Relaxed structures: InGaNSb

Films of InGaNSb with (11-20) faces were cut to different thicknesses. Each has the bulk's composition, and bare surfaces. Indices refer to the conventional cell of the ordered crystal (P3m1). The in-plane lattice was held at the bulk's, and all atoms relaxed.

The (11-20) surface of InGaNSb (P3m1), 5.8 Å film, relaxed in PBEsol (Quantum ESPRESSO):
12
Lattice="6.6028 0 0 0 6.694 0 0 0 16.869" pbc="T T F"
Sb 0.708 3.063 5.986
Ga 6.206 5.295 6.716
N 4.365 5.494 6.806
In 3.312 3.695 6.887
Sb 0.881 0.124 8.435
In 3.795 0.131 8.435
N 4.268 2.325 8.435
Ga 6.244 2.491 8.435
In 3.312 3.695 9.982
N 4.365 5.494 10.063
Ga 6.206 5.295 10.153
Sb 0.708 3.063 10.883

The (11-20) surface of InGaNSb (P3m1), 7.7 Å film, relaxed in PBEsol (Quantum ESPRESSO):
16
Lattice="6.6028 0 0 0 6.694 0 0 0 18.8035" pbc="T T F"
Sb 0.709 3.183 5.742
Ga 6.201 5.203 6.919
In 3.171 3.636 7.049
N 4.367 5.359 7.138
Ga 6.232 2.405 8.091
N 4.283 2.285 8.36
In 3.777 0.13 8.54
Sb 0.841 0.113 8.565
Sb 0.841 3.46 10.239
In 3.777 3.477 10.263
N 4.283 5.632 10.443
Ga 6.232 5.752 10.713
N 4.367 2.012 11.666
In 3.171 0.289 11.754
Ga 6.201 1.856 11.884
Sb 0.709 6.53 13.062
